Relaxed structures: SrSnO3

Biaxial strain was applied to SrSnO3 in the (001) plane. Positive strain is tensile. Indices refer to the conventional cell of the ordered crystal (Imma). The atoms and the rest of the lattice relaxed, so that the only stress is the imposed one.

SrSnO3 (Imma), relaxed in revPBE+D3 (SIESTA):
{"group": "Imma", "cell": {"a": 5.808, "b": 8.183, "c": 5.876}, "sites": [["O", "4e", 0, 0.25, 0.5861], ["O", "8g", 0.25, 0.0488, 0.25], ["Sn", "4b", 0, 0, 0.5], ["Sr", "4e", 0, 0.25, 0.0109]]}

SrSnO3 (Imma), -1.5% biaxial strain in the (001) plane, relaxed in PBEsol (VASP):
{"group": "Imma", "cell": {"a": 5.632, "b": 7.935, "c": 5.833}, "sites": [["O", "4e", 0, 0.25, 0.5829], ["O", "8g", 0.25, 0.045, 0.25], ["Sn", "4b", 0, 0, 0.5], ["Sr", "4e", 0, 0.25, 0.0069]]}

SrSnO3 (Imma), -3% biaxial strain in the (001) plane, relaxed in PBEsol (VASP):
{"group": "Imma", "cell": {"a": 5.546, "b": 7.814, "c": 5.893}, "sites": [["O", "4e", 0, 0.25, 0.5864], ["O", "8g", 0.25, 0.0457, 0.25], ["Sn", "4b", 0, 0, 0.5], ["Sr", "4e", 0, 0.25, 0.0048]]}

SrSnO3 (Imma), -4.5% biaxial strain in the (001) plane, relaxed in PBEsol (VASP):
{"group": "Imma", "cell": {"a": 5.46, "b": 7.693, "c": 5.952}, "sites": [["O", "4e", 0, 0.25, 0.5901], ["O", "8g", 0.25, 0.0466, 0.25], ["Sn", "4b", 0, 0, 0.5], ["Sr", "4e", 0, 0.25, 0.0028]]}

SrSnO3 (Imma), -4.5% biaxial strain in the (001) plane, relaxed in revPBE+D3 (SIESTA):
{"group": "Imma", "cell": {"a": 5.547, "b": 7.815, "c": 6.037}, "sites": [["O", "4e", 0, 0.25, 0.5952], ["O", "8g", 0.25, 0.0502, 0.25], ["Sn", "4b", 0, 0, 0.5], ["Sr", "4e", 0, 0.25, 0.0045]]}

SrSnO3 (Imma), -4.5% biaxial strain in the (001) plane, other dimensions held, relaxed in PBEsol (VASP):
{"group": "Imma", "cell": {"a": 5.46, "b": 7.693, "c": 5.773}, "sites": [["O", "4e", 0, 0.25, 0.5885], ["O", "8g", 0.25, 0.0469, 0.25], ["Sn", "4b", 0, 0, 0.5], ["Sr", "4e", 0, 0.25, 0.0045]]}
